Relaxed structures: TiS

The crystal structure of TiS was changed from R-3m to P-6m2, NiAs type, rocksalt or zinc blende. The composition was held, and the atoms and the lattice relaxed within each structure's symmetry.

TiS (Fm-3m), unstable to distortion according to a learned potential, relaxed in PBE (VASP):
{"group": "Fm-3m", "cell": {"a": 4.967}, "sites": [["S", "4b", 0, 0, 0.5], ["Ti", "4a", 0, 0, 0]]}
